Relaxed structures: MgZnSe2

In MgZnSe2, every Zn atom was replaced by Be, Cd or Hg. Each began in the structure of MgZnSe2, and the atoms and the lattice relaxed within its symmetry.

MgCdSe2 (P63mc), relaxed in PBE (VASP):
{"group": "P6_3mc", "cell": {"a": 4.315, "c": 14.065}, "sites": [["Cd", "2a", 0, 0, 0.0013], ["Mg", "2b", "1/3", "2/3", 0.2484], ["Se", "2a", 0, 0, 0.1921], ["Se", "2b", "1/3", "2/3", 0.4332]]}

MgHgSe2 (P63mc), relaxed in PBE (VASP):
{"group": "P6_3mc", "cell": {"a": 4.346, "c": 14.103}, "sites": [["Hg", "2a", 0, 0, 0.0019], ["Mg", "2b", "1/3", "2/3", 0.247], ["Se", "2a", 0, 0, 0.1938], ["Se", "2b", "1/3", "2/3", 0.4322]]}

MgCdSe2 (P63mc), held on the lattice of MgZnSe2, relaxed in PBE (VASP):
{"group": "P6_3mc", "cell": {"a": 4.144, "c": 13.586}, "sites": [["Cd", "2a", 0, 0, 0.0027], ["Mg", "2b", "1/3", "2/3", 0.2478], ["Se", "2a", 0, 0, 0.1929], ["Se", "2b", "1/3", "2/3", 0.4316]]}
